Cubic CuAlGe from first principles

CuAlGe was modelled from LiAlGe (F-43m) by replacing Li by Cu.

Method
VASP relaxed the cell in PBEsol, with PBE PAW potentials (Al, Cu, Ge_d), a 520 eV cutoff, Gaussian smearing of 0.1 eV. A copy was also relaxed with the machine-learned potential PET-OMAD-S and LDA (Quantum ESPRESSO).

Computing times, on virtual CPUs of a shared Intel Xeon server
Method | k-points | One run
PBEsol (VASP) | 11×11×11 | not given
LDA (Quantum ESPRESSO) | 11×11×11 | 77 s on 1 CPU
r2SCAN (VASP) | 11×11×11 | not given
PET-OMAD-S | n/a | under 1 s on 1 CPU
One run is the wall time to compute the 3-atom cell from scratch, at fixed geometry with those k-points, plus any analysis of its bands, orbitals and charges, which differs between methods.

A machine-learned potential finds that this structure, once disturbed, distorts and gains at least 22 meV per atom. The Fermi velocity is from interpolated bands, which at times puts it 10 to 20% too low. The density of states is a broadened average over interpolated bands, and can be 20% or more from the value at the Fermi level itself.

Structure
The crystal is cubic (F-43m). Its primitive cell in POSCAR format:
CuAlGe
1.0
0 2.9155 2.9155
2.9155 0 2.9155
2.9155 2.9155 0
Cu Al Ge
1 1 1
Direct
0.5 0.5 0.5
0 0 0
0.75 0.75 0.75

Properties
Property | PBEsol | PET-OMAD-S | LDA
Formation energy (eV/atom) | 0.067 | n/a | 0.067
Volume per atom (Å³) | 16.52 | 16.46 | 15.99
Bulk modulus (GPa) | 92 | n/a | 98
Density of states at E_F (states/eV per atom) | 0.21 | n/a | 0.21
Shear modulus (GPa) | 11 | n/a | 10
Debye temperature from elasticity (K) | 192 | n/a | 181
Highest phonon at Γ (cm⁻¹) | 276 | 268 | 281
Mean Fermi velocity (10⁵ m/s) | 7.5 | n/a | 7.7

It has no band gap in PBEsol.

Stability
At 0 K, PBEsol finds no imaginary vibration at the zone centre, though PET-OMAD-S finds almost no stiffness against one strain. In PBEsol it is unstable against its elements.